Relaxed structures: B3N2P

In B3N2P, one N atom in 12 (site 1 of 4) was replaced by C, O or S. All runs used one cell of 36 atoms, in which the atoms and the lattice relaxed.

C substituting for N (site 1 of 4) in B3N2P (Cm), 1 in 12, relaxed in PBEsol (VASP):
36
Lattice="-4.1104 -5.0872 0.0071 4.1104 -5.0872 0.0071 0 1.8689 6.5478" pbc="T T T"
P -1.38 -7.308 0.613
P 1.37 -7.319 0.607
P 0.01 -2.221 0.606
P -2.74 -4.906 1.034
P -0.015 -4.903 1.017
P 2.756 -4.903 1.017
B 1.37 -5.844 1.739
B -1.364 -5.855 1.77
B -0.006 -0.768 1.763
B -2.74 -3.377 2.133
B 0.008 -3.379 2.125
B 2.732 -3.379 2.125
N -0.005 -8.325 2.972
N 1.37 -3.255 2.957
N -1.365 -3.238 2.964
N -1.365 -6.011 3.298
N 1.37 -6.016 3.285
N -0.005 -0.924 3.291
B -0.004 -6.859 3.688
B -1.366 -1.771 3.681
B 1.37 -1.783 3.705
B -1.369 -4.502 3.995
B 1.37 -4.497 3.992
B -0.001 0.585 3.987
N -0.008 -4.392 4.876
N 2.748 -4.392 4.876
N -2.74 -4.346 4.873
N 0.019 -7.121 5.214
N -1.389 -2.034 5.207
C 1.37 -2.042 5.25
B -2.74 -2.864 5.572
B 0 -2.883 5.586
B 2.74 -2.883 5.586
B -0.005 -5.653 5.876
B -1.365 -0.566 5.869
B 1.37 -0.532 5.869

O substituting for N (site 1 of 4) in B3N2P (Cm), 1 in 12, spin-polarized, relaxed in PBEsol (VASP):
36
Lattice="-4.2374 -5.1226 0.023 4.1468 -5.0488 -0.0085 -0.0079 1.8681 6.4982" pbc="T T T"
P -0.001 -2.271 0.533
P -1.438 -7.292 0.614
P 1.33 -7.303 0.578
P -0.089 -4.894 1.046
P 2.742 -4.873 1.045
P -2.863 -4.941 1.072
B 1.328 -5.819 1.705
B -0.011 -0.795 1.723
B -1.447 -5.846 1.772
B -2.85 -3.395 2.114
B -0.051 -3.358 2.113
B 2.743 -3.341 2.104
N -1.452 -3.234 2.949
N -0.098 -8.307 2.954
N 1.342 -3.193 2.969
N -1.467 -6.019 3.281
N 1.321 -5.983 3.268
N -0.013 -0.939 3.307
B 1.402 -1.734 3.646
B -0.081 -6.859 3.663
B -1.458 -1.799 3.675
B -1.47 -4.514 3.954
B 1.324 -4.449 3.973
B -0.018 0.596 3.953
N -2.862 -4.385 4.838
N 2.726 -4.32 4.836
N -0.119 -4.402 4.85
O 1.641 -1.875 5.124
N -0.07 -7.139 5.186
N -1.532 -2.066 5.188
B 2.829 -2.823 5.545
B -2.867 -2.902 5.568
B -0.473 -3.117 5.692
B 1.434 -0.481 5.848
B -0.076 -5.67 5.865
B -1.437 -0.575 5.863

S substituting for N (site 1 of 4) in B3N2P (Cm), 1 in 12, relaxed in PBEsol (VASP):
36
Lattice="-4.1809 -5.1557 0.0162 4.1809 -5.1557 0.0162 0 1.8827 6.5655" pbc="T T T"
P -1.377 -7.391 0.627
P 1.394 -7.441 0.599
P -0.017 -2.236 0.61
P -2.787 -4.97 1.067
P -0.013 -4.978 1.081
P 2.801 -4.978 1.081
B 1.394 -5.949 1.73
B -1.391 -5.93 1.769
B -0.003 -0.774 1.753
B -2.787 -3.427 2.126
B 0.008 -3.427 2.106
B 2.779 -3.427 2.106
N -0.005 -8.435 2.994
N -1.388 -3.279 2.978
N 1.394 -3.286 2.953
N -1.395 -6.095 3.31
N 1.394 -6.105 3.312
N 0.001 -0.94 3.293
B 1.394 -1.766 3.514
B 0.005 -6.98 3.707
B -1.399 -1.825 3.691
B -1.399 -4.561 3.994
B 1.394 -4.571 4.002
B 0.006 0.594 3.978
N -0.038 -4.477 4.898
N 2.825 -4.477 4.898
N -2.787 -4.368 4.871
N 0.037 -7.249 5.246
N -1.431 -2.094 5.23
S 1.394 -2.048 5.339
B -2.787 -2.901 5.603
B -0.208 -3.06 5.677
B 2.996 -3.06 5.677
B -0.013 -5.756 5.937
B -1.381 -0.601 5.921
B 1.394 -0.302 5.985
